Relaxed structures: Mg2Rh2Si

One point defect at a time was put into Mg2Rh2Si: Mg-on-Si antisite; Rh vacancy; C interstitial. The perfect cell has 40 atoms. Its lattice was held, and the atoms relaxed.

A neutral Mg-on-Si antisite in Mg2Rh2Si (P4/mbm), 40-atom cell, relaxed in r2SCAN:
{"group": "I4/m", "cell": {"a": 12.171, "c": 8.604}, "sites": [["Mg", "2a", 0, 0, 0], ["Mg", "16i", 0.0813, 0.3332, 0.2491], ["Mg", "16i", 0.0841, 0.8318, 0.2462], ["Rh", "8h", 0.0728, 0.6747, 0.5], ["Rh", "8h", 0.075, 0.1725, 0.5], ["Rh", "8h", 0.0795, 0.673, 0], ["Rh", "8h", 0.0811, 0.1883, 0], ["Si", "2b", 0, 0, 0.5], ["Si", "4c", 0, 0.5, 0], ["Si", "8h", 0.2463, 0.7528, 0.5]]}

A neutral Mg-on-Si antisite in Mg2Rh2Si (P4/mbm), 40-atom cell, relaxed in PBEsol:
{"group": "I4/m", "cell": {"a": 12.138, "c": 8.586}, "sites": [["Mg", "2a", 0, 0, 0], ["Mg", "16i", 0.0812, 0.3333, 0.249], ["Mg", "16i", 0.0843, 0.8318, 0.2461], ["Rh", "8h", 0.0727, 0.6749, 0.5], ["Rh", "8h", 0.0745, 0.1727, 0.5], ["Rh", "8h", 0.0796, 0.6731, 0], ["Rh", "8h", 0.0808, 0.1888, 0], ["Si", "2b", 0, 0, 0.5], ["Si", "4c", 0, 0.5, 0], ["Si", "8h", 0.2462, 0.753, 0.5]]}

A neutral Rh vacancy in Mg2Rh2Si (P4/mbm), 40-atom cell, relaxed in r2SCAN:
{"group": "Fmm2", "cell": {"a": 8.604, "b": 17.213, "c": 17.213}, "sites": [["Mg", "8b", 0.25, 0.25, 0.1677], ["Mg", "8b", 0.25, 0.25, 0.3327], ["Mg", "8d", 0.2356, 0, 0.0836], ["Mg", "8d", 0.2453, 0, 0.9175], ["Mg", "16e", 0.2487, 0.1674, 0.501], ["Mg", "16e", 0.2495, 0.0829, 0.2499], ["Rh", "4a", 0, 0, 0.3229], ["Rh", "4a", 0, 0, 0.6706], ["Rh", "4a", 0, 0, 0.8219], ["Rh", "8c", 0, 0.075, 0.4987], ["Rh", "8c", 0, 0.0801, 0.0023], ["Rh", "8c", 0, 0.1736, 0.7498], ["Rh", "8c", 0, 0.1747, 0.2499], ["Rh", "8c", 0, 0.2498, 0.424], ["Rh", "8c", 0, 0.2499, 0.0765], ["Si", "8c", 0, 0.1223, 0.1281], ["Si", "8c", 0, 0.124, 0.8748], ["Si", "8c", 0, 0.1243, 0.3741], ["Si", "8c", 0, 0.1248, 0.6237]]}

A neutral Rh vacancy in Mg2Rh2Si (P4/mbm), 40-atom cell, relaxed in PBEsol:
{"group": "Fmm2", "cell": {"a": 8.586, "b": 17.165, "c": 17.165}, "sites": [["Mg", "8b", 0.25, 0.25, 0.1671], ["Mg", "8b", 0.25, 0.25, 0.3322], ["Mg", "8d", 0.2363, 0, 0.4164], ["Mg", "8d", 0.2464, 0, 0.5828], ["Mg", "16e", 0.2487, 0.1674, 0.9989], ["Mg", "16e", 0.2499, 0.0829, 0.2503], ["Rh", "4a", 0, 0, 0.1791], ["Rh", "4a", 0, 0, 0.6783], ["Rh", "4a", 0, 0, 0.8296], ["Rh", "8c", 0, 0.0748, 0.001], ["Rh", "8c", 0, 0.0795, 0.498], ["Rh", "8c", 0, 0.1739, 0.7503], ["Rh", "8c", 0, 0.1749, 0.2498], ["Rh", "8c", 0, 0.2489, 0.4235], ["Rh", "8c", 0, 0.2498, 0.0755], ["Si", "8c", 0, 0.121, 0.3715], ["Si", "8c", 0, 0.124, 0.1258], ["Si", "8c", 0, 0.1242, 0.6252], ["Si", "8c", 0, 0.1254, 0.8763]]}

A neutral C interstitial in Mg2Rh2Si (P4/mbm), 40-atom cell, relaxed in r2SCAN:
{"group": "I4/m", "cell": {"a": 12.171, "c": 8.604}, "sites": [["C", "2b", 0, 0, 0.5], ["Mg", "8h", 0.0809, 0.6661, 0.5], ["Mg", "8h", 0.0812, 0.1688, 0], ["Mg", "8h", 0.0834, 0.6674, 0], ["Mg", "8h", 0.0844, 0.1664, 0.5], ["Rh", "16i", 0.0761, 0.3256, 0.2501], ["Rh", "16i", 0.0772, 0.8234, 0.24], ["Si", "4d", 0, 0.5, 0.25], ["Si", "4e", 0, 0, 0.2881], ["Si", "8f", 0.25, 0.25, 0.25]]}

A neutral C interstitial in Mg2Rh2Si (P4/mbm), 40-atom cell, relaxed in PBEsol:
{"group": "I4/m", "cell": {"a": 12.138, "c": 8.586}, "sites": [["C", "2a", 0, 0, 0], ["Mg", "8h", 0.081, 0.6664, 0], ["Mg", "8h", 0.0811, 0.1686, 0.5], ["Mg", "8h", 0.0832, 0.6672, 0.5], ["Mg", "8h", 0.085, 0.1672, 0], ["Rh", "16i", 0.0759, 0.3254, 0.2499], ["Rh", "16i", 0.0768, 0.8234, 0.2596], ["Si", "4d", 0, 0.5, 0.25], ["Si", "4e", 0, 0, 0.213], ["Si", "8f", 0.25, 0.25, 0.25]]}
